Cubic NaLiTa2O6 from first principles

This crystal was built from KLiTa2O6 (R32; itself made from LiNbO3 by substitution) by replacing K by Cs, then replacing Cs by Na.

The geometry is from PBEsol (VASP, 520 eV cutoff) under symmetry constraints. Single-point runs followed with the hybrid HSE06@PBE (GPAW) and LDA (GPAW). Values from the machine-learned potential MACE-MPA-0+D3(BJ) follow a separate relaxation.

Computing times, on virtual CPUs of a shared server
Method | k-points | One run
PBEsol (VASP) | 6×6×6 | not given
LDA (GPAW) | 6×6×6 | 3.3 min on 2 CPUs
HSE06@PBE (GPAW) | 3×3×3 | 2.5 min on 2 CPUs
MACE-MPA-0+D3(BJ) | n/a | under 1 s on 1 CPU
One run is the wall time to compute the 10-atom cell from scratch, at fixed geometry with those k-points, plus any analysis of its bands, orbitals and charges, which differs between methods.

A machine-learned potential finds that this structure, once disturbed, distorts and gains at least 58 meV per atom.

{"space_group": "Fm-3m (No. 225)", "abc_angstrom": [7.881, 7.881, 7.881], "angles": [90, 90, 90], "sites": [["Li", "4b", 0, 0, 0.5], ["O", "24d", 0, 0.25, 0.25], ["Na", "4a", 0, 0, 0], ["Ta", "8c", 0.25, 0.25, 0.25]]}

Ta has 6 O at 1.97 Å.

At 0 K, PBEsol finds it unstable, with imaginary vibration at the zone centre (down to 201i cm⁻¹).

Property | Method and value
Band gap (eV) | PBEsol gives 2.26, HSE06@PBE gives 4.12, LDA gives 2.21
Formation energy (eV/atom) | PBEsol gives −2.674, MACE-MPA-0+D3(BJ) gives −2.794
Volume per atom (Å³) | PBEsol gives 12.24, MACE-MPA-0+D3(BJ) gives 12.37
Bulk modulus (GPa) | PBEsol gives 209, MACE-MPA-0+D3(BJ) gives 194
Harmonic-mean electron mass (m_e) | LDA gives 0.391
Long-wavelength refractive index | PBEsol gives 2.30

In PBEsol the gap is direct; the valence edge is mainly O p; the conduction edge is mainly Ta d.